Relaxed structures: Pd2SeS3

Biaxial strain was applied to Pd2SeS3 in the (001) plane. Positive strain is tensile. Indices refer to the conventional cell of the ordered crystal (Pc). The atoms and the rest of the lattice relaxed, so that the only stress is the imposed one.

Pd2SeS3 (Pc), -0.8% biaxial strain in the (001) plane, relaxed in rev-vdW-DF2 (VASP):
{"group": "Pc", "cell": {"a": 7.316, "b": 5.549, "c": 5.699, "beta": 90.62}, "sites": [["Pd", "2a", 0.5062, 0.2493, 0.5006], ["Pd", "2a", 0.989, 0.2438, 0.9958], ["S", "2a", 0.4227, 0.1454, 0.8886], ["S", "2a", 0.5872, 0.3552, 0.112], ["S", "2a", 0.8985, 0.1418, 0.614], ["Se", "2a", 0.0964, 0.3521, 0.3891]]}

Pd2SeS3 (Pc), +0.8% biaxial strain in the (001) plane, relaxed in rev-vdW-DF2 (VASP):
{"group": "Pc", "cell": {"a": 7.434, "b": 5.639, "c": 5.671, "beta": 90.61}, "sites": [["Pd", "2a", 0.506, 0.2495, 0.4996], ["Pd", "2a", 0.9893, 0.2435, 0.9967], ["S", "2a", 0.4254, 0.1432, 0.888], ["S", "2a", 0.5845, 0.3572, 0.1109], ["S", "2a", 0.9015, 0.1391, 0.6143], ["Se", "2a", 0.0932, 0.3546, 0.3906]]}

Pd2SeS3 (Pc), +1.6% biaxial strain in the (001) plane, relaxed in rev-vdW-DF2 (VASP):
{"group": "Pc", "cell": {"a": 7.493, "b": 5.683, "c": 5.659, "beta": 90.61}, "sites": [["Pd", "2a", 0.0107, 0.2434, 0.0033], ["Pd", "2a", 0.4939, 0.2495, 0.5004], ["S", "2a", 0.0971, 0.1378, 0.3859], ["S", "2a", 0.4167, 0.3581, 0.8893], ["S", "2a", 0.573, 0.1423, 0.112], ["Se", "2a", 0.9086, 0.3557, 0.6091]]}

Pd2SeS3 (Pc), +1.6% biaxial strain in the (001) plane, other dimensions held, relaxed in rev-vdW-DF2 (VASP):
{"group": "Pc", "cell": {"a": 7.493, "b": 5.683, "c": 5.684, "beta": 90.61}, "sites": [["Pd", "2a", 0.5059, 0.2496, 0.4997], ["Pd", "2a", 0.9896, 0.2433, 0.9965], ["S", "2a", 0.4274, 0.1422, 0.8879], ["S", "2a", 0.5825, 0.3581, 0.1113], ["S", "2a", 0.9037, 0.1378, 0.6145], ["Se", "2a", 0.091, 0.3558, 0.3901]]}
